Relaxed structures: K5HBr4

In K5HBr4, one K atom in 15 (next to 6 Br) was replaced by Rb or Cs. All runs used one cell of 30 atoms, in which the atoms and the lattice relaxed.

K5HBr4 (started in I4/mmm), relaxed in AM05 (SIESTA):
{"group": "Fmmm", "cell": {"a": 6.552, "b": 6.554, "c": 32.357}, "sites": [["Br", "8i", 0, 0, 0.0978], ["Br", "8i", 0, 0, 0.3023], ["H", "4b", 0, 0, 0.5], ["K", "4a", 0, 0, 0], ["K", "8i", 0, 0, 0.1996], ["K", "8i", 0, 0, 0.4071]]}

Rb substituting for K (next to 6 Br) in K5HBr4 (I4/mmm), 1 in 15, relaxed in r2SCAN (VASP):
30
Lattice="4.6397 4.6397 0 4.6343 -9.274 0 2.3198 2.3198 -16.1765" pbc="T T T"
K 4.644 -0.004 -13.175
K 9.27 0.009 -13.175
K 4.64 4.64 -13.22
Br 2.32 2.32 -13.065
Br 6.962 -2.323 -13.001
Br 6.951 2.328 -13.001
Br 4.585 -4.585 -9.785
Br 4.689 -0.049 -9.785
Br 4.64 4.64 -9.795
K 6.966 -2.327 -9.716
Rb 2.32 2.32 -9.693
K 6.948 2.332 -9.716
K 4.631 -4.631 -6.456
K 4.643 -0.003 -6.456
Br 6.962 -2.322 -6.394
Br 6.952 2.327 -6.394
K 4.64 4.64 -6.443
Br 2.32 2.32 -6.29
Br 4.634 -4.634 -3.177
Br 4.64 -0.001 -3.177
Br 4.64 4.64 -3.178
K 2.318 -2.318 -3.01
K 6.956 -2.316 -3.01
K 2.32 2.32 -2.958
K 4.599 -4.599 -0.002
H 2.351 -2.351 -0.004
H 6.923 -2.283 -0.004
K 4.675 -0.035 -0.002
H 2.32 2.32 -0.008
K 4.64 4.64 -0.026

Rb substituting for K (next to 6 Br) in K5HBr4 (I4/mmm), 1 in 15, relaxed in PBEsol (VASP) (doubtful: it relaxed to a cell whose proportions differ from the given one's by over 8%):
30
Lattice="4.6007 4.6007 0 4.5945 -9.1952 0 2.3003 2.3003 -16.0313" pbc="T T T"
K 4.604 -0.003 -13.072
K 9.192 0.009 -13.072
K 4.601 4.601 -13.11
Br 6.902 -2.302 -12.891
Br 2.3 2.3 -12.946
Br 6.894 2.308 -12.891
Br 4.549 -4.549 -9.703
Br 4.646 -0.045 -9.703
Br 4.601 4.601 -9.71
K 6.906 -2.305 -9.629
Rb 2.3 2.3 -9.605
K 6.89 2.312 -9.629
K 4.591 -4.591 -6.398
K 4.604 -0.003 -6.398
K 4.601 4.601 -6.385
Br 6.902 -2.301 -6.332
Br 6.894 2.308 -6.332
Br 2.3 2.3 -6.233
Br 4.594 -4.594 -3.143
Br 4.601 -0.001 -3.143
Br 4.601 4.601 -3.146
K 2.298 -2.298 -2.967
K 6.897 -2.297 -2.967
K 2.3 2.3 -2.923
K 4.569 -4.569 -0.003
H 2.322 -2.322 -0.004
H 6.873 -2.272 -0.004
K 4.626 -0.026 -0.003
H 2.3 2.3 -0.008
K 4.601 4.601 -0.024

Rb substituting for K (next to 6 Br) in K5HBr4 (I4/mmm), 1 in 15, relaxed in AM05 (SIESTA):
30
Lattice="4.6547 4.6547 0 4.6521 -9.3068 0 2.3274 2.3274 -16.2205" pbc="T T T"
K 4.655 4.655 -13.256
K 4.66 -0.005 -13.202
K 9.301 0.008 -13.202
Br 2.327 2.327 -13.114
Br 6.987 -2.332 -13.05
Br 6.975 2.335 -13.05
Br 4.606 -4.606 -9.805
Br 4.701 -0.047 -9.805
Br 4.655 4.655 -9.81
K 6.989 -2.334 -9.75
Rb 2.327 2.327 -9.734
K 6.973 2.337 -9.75
K 4.648 -4.648 -6.465
K 4.658 -0.004 -6.465
K 4.655 4.655 -6.451
Br 6.985 -2.331 -6.416
Br 6.976 2.333 -6.416
Br 2.327 2.327 -6.322
Br 4.65 -4.65 -3.172
Br 4.657 -0.002 -3.172
Br 4.655 4.655 -3.171
K 2.327 -2.327 -3.026
K 6.979 -2.325 -3.026
K 2.327 2.327 -2.972
K 4.593 -4.593 -0.002
H 2.379 -2.379 -0.003
H 6.928 -2.273 -0.003
K 4.713 -0.059 -0.002
H 2.327 2.327 -0.01
K 4.655 4.655 -0.025

Cs substituting for K (next to 6 Br) in K5HBr4 (I4/mmm), 1 in 15, relaxed in r2SCAN (VASP):
30
Lattice="4.6787 4.6787 0 4.6533 -9.3321 0 2.3394 2.3394 -16.244" pbc="T T T"
K 4.679 4.679 -13.344
K 4.681 -0.003 -13.228
K 9.329 0.028 -13.228
Br 2.339 2.339 -13.188
Br 7.012 -2.333 -13.071
Br 6.999 2.359 -13.071
Br 4.679 4.679 -9.885
Br 4.547 -4.547 -9.824
K 7.028 -2.35 -9.775
Br 4.785 -0.106 -9.824
K 6.983 2.375 -9.775
Cs 2.339 2.339 -9.676
K 4.648 -4.648 -6.471
K 4.684 -0.005 -6.471
Br 7.017 -2.338 -6.434
Br 6.994 2.363 -6.434
K 4.679 4.679 -6.437
Br 2.339 2.339 -6.169
Br 4.653 -4.653 -3.185
Br 4.679 0 -3.185
Br 4.679 4.679 -3.182
K 2.329 -2.329 -3.035
K 7.003 -2.324 -3.035
K 2.339 2.339 -2.895
K 4.566 -4.566 -0.008
H 2.412 -2.412 -0.013
H 6.92 -2.242 -0.013
K 4.766 -0.087 -0.008
H 2.339 2.339 -0.015
K 4.679 4.679 -0.05

Cs substituting for K (next to 6 Br) in K5HBr4 (I4/mmm), 1 in 15, relaxed in PBEsol (VASP) (doubtful: it relaxed to a cell whose proportions differ from the given one's by over 8%):
30
Lattice="4.638 4.638 0 4.6095 -9.2475 0 2.319 2.319 -16.0959" pbc="T T T"
K 4.638 4.638 -13.221
K 4.638 0 -13.125
K 9.248 0.028 -13.125
Br 2.319 2.319 -13.064
Br 6.948 -2.31 -12.955
Br 6.938 2.338 -12.955
Br 4.638 4.638 -9.789
Br 4.513 -4.513 -9.739
K 6.961 -2.323 -9.682
Br 4.735 -0.097 -9.739
K 6.924 2.352 -9.682
Cs 2.319 2.319 -9.599
K 4.606 -4.606 -6.411
Br 6.952 -2.314 -6.367
K 4.642 -0.004 -6.411
Br 6.933 2.343 -6.367
K 4.638 4.638 -6.381
Br 2.319 2.319 -6.132
Br 4.611 -4.611 -3.151
Br 4.636 0.002 -3.151
Br 4.638 4.638 -3.154
K 2.308 -2.308 -2.988
K 6.94 -2.302 -2.988
K 2.319 2.319 -2.878
K 4.553 -4.553 -0.007
H 2.362 -2.362 -0.011
H 6.885 -2.247 -0.011
K 4.694 -0.056 -0.007
H 2.319 2.319 -0.016
K 4.638 4.638 -0.049

Cs substituting for K (next to 6 Br) in K5HBr4 (I4/mmm), 1 in 15, relaxed in AM05 (SIESTA):
30
Lattice="4.6893 4.6893 0 4.6677 -9.3569 0 2.3447 2.3447 -16.2735" pbc="T T T"
K 4.689 4.689 -13.359
K 4.694 -0.005 -13.241
K 9.352 0.026 -13.241
Br 2.345 2.345 -13.231
Br 7.031 -2.342 -13.1
Br 7.015 2.363 -13.1
Br 4.689 4.689 -9.859
Br 4.573 -4.573 -9.832
K 7.039 -2.35 -9.788
Br 4.784 -0.095 -9.832
K 7.007 2.371 -9.788
Cs 2.345 2.345 -9.744
K 4.665 -4.665 -6.473
K 4.692 -0.003 -6.473
Br 7.031 -2.341 -6.442
Br 7.015 2.363 -6.442
K 4.689 4.689 -6.444
Br 2.345 2.345 -6.234
Br 4.668 -4.668 -3.177
Br 4.688 0.001 -3.177
Br 4.689 4.689 -3.179
K 2.339 -2.339 -3.047
K 7.018 -2.328 -3.047
K 2.345 2.345 -2.933
K 4.689 4.689 -0.055
K 4.564 -4.564 -0.005
H 2.436 -2.436 -0.008
H 6.921 -2.232 -0.008
K 4.793 -0.103 -0.005
H 2.345 2.345 -0.02
